Crystal record: Cr6CoNi (P-6m2)

Cr6CoNi was derived from Mn3Co (P-6m2) by making a 1 + 1 superlattice of Co and Ni (0001) planes, then replacing Mn by Cr.

The geometry is from PBEsol (Quantum ESPRESSO, 45 Ry cutoff) under symmetry constraints. Single-point runs followed with r2SCAN (GPAW). Values from the machine-learned potential PET-OMat-S follow a separate relaxation.

Computing times, on virtual CPUs of a shared Intel Xeon server
Method | k-points | One run
PBEsol (Quantum ESPRESSO) | 17×17×2 | 9.5 min on 8 CPUs
r2SCAN (GPAW) | 17×17×2 | not given
v2-sregTM (VASP) | 17×17×2 | not given
RPA@PBEsol (VASP) | n/a | not given
PET-OMat-S | n/a | under 1 s on 1 CPU
PBEsol+DMFT (w2dynamics) | 24×24×4 | not given
One run is the wall time to compute the 8-atom cell from scratch, at fixed geometry with those k-points, plus any analysis of its bands, orbitals and charges, which differs between methods. The RPA's time for a cell covers about twenty starts of its program, on the primitive cell and several k-meshes, which count as one run. DMFT's k-points and times are for primitive cells, which can have fewer atoms, and one run covers its bands and all the iterations of its loop.

A machine-learned potential finds that this structure, once disturbed, distorts and gains at least 186 meV per atom. The properties listed below are for a state with no moment on Co, Cr or Ni. The density of states is a broadened average over interpolated bands, and can be 20% or more from the value at the Fermi level itself.

The crystal is hexagonal (P-6m2). Its primitive cell in POSCAR format:
Cr6CoNi
1.0
2.462 0 0
-1.231 2.1321 0
0 0 16.8055
Cr Ni Co
6 1 1
Direct
0 0 0.9984
0 0 0.5016
0.3333 0.6667 0.1285
0.3333 0.6667 0.6316
0.3333 0.6667 0.3715
0.3333 0.6667 0.8684
0 0 0.25
0 0 0.75

At 0 K, PET-OMat-S finds it unstable, with imaginary vibration at the zone centre (down to 88i cm⁻¹). The RPA's numerical error is about 5 meV per atom in a crystal with a clear gap and 15 in one without (40 in a magnetic metal), or at times three times that, so it doesn't resolve smaller differences. Its formation energies count from magnetic elements whose own energies can be 0.1 to 0.2 eV per atom off. In RPA@PBEsol (VASP), at the PBEsol geometry and so with some strain energy, this crystal's formation energy from the elements is 0.266 eV/atom.

Formation energy (eV/atom): PET-OMat-S gives 0.254
Volume per atom (Å³): PBEsol gives 11.03, PET-OMat-S gives 11.46
Density of states at E_F (states/eV per atom): PBEsol gives 1.32, r2SCAN gives 1.16

It has no band gap in PBEsol, and the states at the Fermi level are mainly Cr d. Dynamical mean-field theory (PBEsol+DMFT in w2dynamics; U = 7.3 eV and J = 0.88 eV on Co d; U = 4.5 eV and J = 0.7 eV on Cr d; U = 8.5 eV and J = 0.93 eV on Ni d) describes the paramagnet at 600 K. Such results depend on U and J. The paramagnet is a Fermi liquid. It has a mass enhancement of 1.4 and no large unscreened d moment.